Relaxed structures: Zr3WMo2N6

Hydrostatic pressure was applied to Zr3WMo2N6. The atoms and the lattice relaxed at each pressure.

Zr3WMo2N6 (P3m1), unstable to distortion according to a learned potential, relaxed in r2SCAN (VASP):
{"group": "P3m1", "cell": {"a": 2.999, "c": 17.253}, "sites": [["Mo", "1a", 0, 0, 0.0018], ["Mo", "1a", 0, 0, 0.1609], ["N", "1b", "1/3", "2/3", 0.2403], ["N", "1b", "1/3", "2/3", 0.5846], ["N", "1b", "1/3", "2/3", 0.9189], ["N", "1c", "2/3", "1/3", 0.0795], ["N", "1c", "2/3", "1/3", 0.4143], ["N", "1c", "2/3", "1/3", 0.7611], ["W", "1a", 0, 0, 0.8403], ["Zr", "1a", 0, 0, 0.3281], ["Zr", "1a", 0, 0, 0.4994], ["Zr", "1a", 0, 0, 0.6708]]}

Zr3WMo2N6 (P3m1), unstable to distortion according to a learned potential, relaxed in PBE (VASP):
{"group": "P3m1", "cell": {"a": 3.002, "c": 17.344}, "sites": [["Mo", "1a", 0, 0, 0.0019], ["Mo", "1a", 0, 0, 0.161], ["N", "1b", "1/3", "2/3", 0.2395], ["N", "1b", "1/3", "2/3", 0.5848], ["N", "1b", "1/3", "2/3", 0.9192], ["N", "1c", "2/3", "1/3", 0.0794], ["N", "1c", "2/3", "1/3", 0.4142], ["N", "1c", "2/3", "1/3", 0.7615], ["W", "1a", 0, 0, 0.8403], ["Zr", "1a", 0, 0, 0.3282], ["Zr", "1a", 0, 0, 0.4994], ["Zr", "1a", 0, 0, 0.6707]]}

Zr3WMo2N6 (P3m1), at 5 GPa, relaxed in r2SCAN (VASP):
{"group": "P3m1", "cell": {"a": 2.978, "c": 17.196}, "sites": [["Mo", "1a", 0, 0, 0.0017], ["Mo", "1a", 0, 0, 0.161], ["N", "1b", "1/3", "2/3", 0.2402], ["N", "1b", "1/3", "2/3", 0.5846], ["N", "1b", "1/3", "2/3", 0.9191], ["N", "1c", "2/3", "1/3", 0.0796], ["N", "1c", "2/3", "1/3", 0.4143], ["N", "1c", "2/3", "1/3", 0.761], ["W", "1a", 0, 0, 0.8402], ["Zr", "1a", 0, 0, 0.3282], ["Zr", "1a", 0, 0, 0.4994], ["Zr", "1a", 0, 0, 0.6707]]}

Zr3WMo2N6 (P3m1), at 5 GPa, relaxed in PBE (VASP):
{"group": "P3m1", "cell": {"a": 2.981, "c": 17.278}, "sites": [["Mo", "1a", 0, 0, 0.0018], ["Mo", "1a", 0, 0, 0.1611], ["N", "1b", "1/3", "2/3", 0.2395], ["N", "1b", "1/3", "2/3", 0.5848], ["N", "1b", "1/3", "2/3", 0.9194], ["N", "1c", "2/3", "1/3", 0.0796], ["N", "1c", "2/3", "1/3", 0.4142], ["N", "1c", "2/3", "1/3", 0.7613], ["W", "1a", 0, 0, 0.8401], ["Zr", "1a", 0, 0, 0.3283], ["Zr", "1a", 0, 0, 0.4994], ["Zr", "1a", 0, 0, 0.6706]]}

Zr3WMo2N6 (P3m1), at 10 GPa, relaxed in r2SCAN (VASP):
{"group": "P3m1", "cell": {"a": 2.96, "c": 17.142}, "sites": [["Mo", "1a", 0, 0, 0.0017], ["Mo", "1a", 0, 0, 0.161], ["N", "1b", "1/3", "2/3", 0.2401], ["N", "1b", "1/3", "2/3", 0.5846], ["N", "1b", "1/3", "2/3", 0.9193], ["N", "1c", "2/3", "1/3", 0.0798], ["N", "1c", "2/3", "1/3", 0.4143], ["N", "1c", "2/3", "1/3", 0.7609], ["W", "1a", 0, 0, 0.84], ["Zr", "1a", 0, 0, 0.3282], ["Zr", "1a", 0, 0, 0.4994], ["Zr", "1a", 0, 0, 0.6706]]}

Zr3WMo2N6 (P3m1), at 10 GPa, relaxed in PBE (VASP):
{"group": "P3m1", "cell": {"a": 2.962, "c": 17.219}, "sites": [["Mo", "1a", 0, 0, 0.0017], ["Mo", "1a", 0, 0, 0.1611], ["N", "1b", "1/3", "2/3", 0.2395], ["N", "1b", "1/3", "2/3", 0.5848], ["N", "1b", "1/3", "2/3", 0.9196], ["N", "1c", "2/3", "1/3", 0.0798], ["N", "1c", "2/3", "1/3", 0.4142], ["N", "1c", "2/3", "1/3", 0.7611], ["W", "1a", 0, 0, 0.84], ["Zr", "1a", 0, 0, 0.3283], ["Zr", "1a", 0, 0, 0.4994], ["Zr", "1a", 0, 0, 0.6705]]}

Zr3WMo2N6 (P3m1), at 15 GPa, relaxed in r2SCAN (VASP):
{"group": "P3m1", "cell": {"a": 2.943, "c": 17.092}, "sites": [["Mo", "1a", 0, 0, 0.0016], ["Mo", "1a", 0, 0, 0.1611], ["N", "1b", "1/3", "2/3", 0.2401], ["N", "1b", "1/3", "2/3", 0.5845], ["N", "1b", "1/3", "2/3", 0.9194], ["N", "1c", "2/3", "1/3", 0.0799], ["N", "1c", "2/3", "1/3", 0.4144], ["N", "1c", "2/3", "1/3", 0.7607], ["W", "1a", 0, 0, 0.8399], ["Zr", "1a", 0, 0, 0.3283], ["Zr", "1a", 0, 0, 0.4994], ["Zr", "1a", 0, 0, 0.6706]]}

Zr3WMo2N6 (P3m1), at 15 GPa, relaxed in PBE (VASP):
{"group": "P3m1", "cell": {"a": 2.944, "c": 17.164}, "sites": [["Mo", "1a", 0, 0, 0.0016], ["Mo", "1a", 0, 0, 0.1612], ["N", "1b", "1/3", "2/3", 0.2396], ["N", "1b", "1/3", "2/3", 0.5847], ["N", "1b", "1/3", "2/3", 0.9197], ["N", "1c", "2/3", "1/3", 0.0799], ["N", "1c", "2/3", "1/3", 0.4142], ["N", "1c", "2/3", "1/3", 0.7609], ["W", "1a", 0, 0, 0.8398], ["Zr", "1a", 0, 0, 0.3284], ["Zr", "1a", 0, 0, 0.4994], ["Zr", "1a", 0, 0, 0.6704]]}

Zr3WMo2N6 (P3m1), at 20 GPa, relaxed in r2SCAN (VASP):
{"group": "P3m1", "cell": {"a": 2.926, "c": 17.048}, "sites": [["Mo", "1a", 0, 0, 0.0016], ["Mo", "1a", 0, 0, 0.1612], ["N", "1b", "1/3", "2/3", 0.2401], ["N", "1b", "1/3", "2/3", 0.5846], ["N", "1b", "1/3", "2/3", 0.9196], ["N", "1c", "2/3", "1/3", 0.08], ["N", "1c", "2/3", "1/3", 0.4143], ["N", "1c", "2/3", "1/3", 0.7606], ["W", "1a", 0, 0, 0.8398], ["Zr", "1a", 0, 0, 0.3284], ["Zr", "1a", 0, 0, 0.4994], ["Zr", "1a", 0, 0, 0.6705]]}

Zr3WMo2N6 (P3m1), at 20 GPa, relaxed in PBE (VASP):
{"group": "P3m1", "cell": {"a": 2.927, "c": 17.115}, "sites": [["Mo", "1a", 0, 0, 0.0016], ["Mo", "1a", 0, 0, 0.1613], ["N", "1b", "1/3", "2/3", 0.2396], ["N", "1b", "1/3", "2/3", 0.5847], ["N", "1b", "1/3", "2/3", 0.9198], ["N", "1c", "2/3", "1/3", 0.08], ["N", "1c", "2/3", "1/3", 0.4142], ["N", "1c", "2/3", "1/3", 0.7608], ["W", "1a", 0, 0, 0.8397], ["Zr", "1a", 0, 0, 0.3285], ["Zr", "1a", 0, 0, 0.4994], ["Zr", "1a", 0, 0, 0.6704]]}
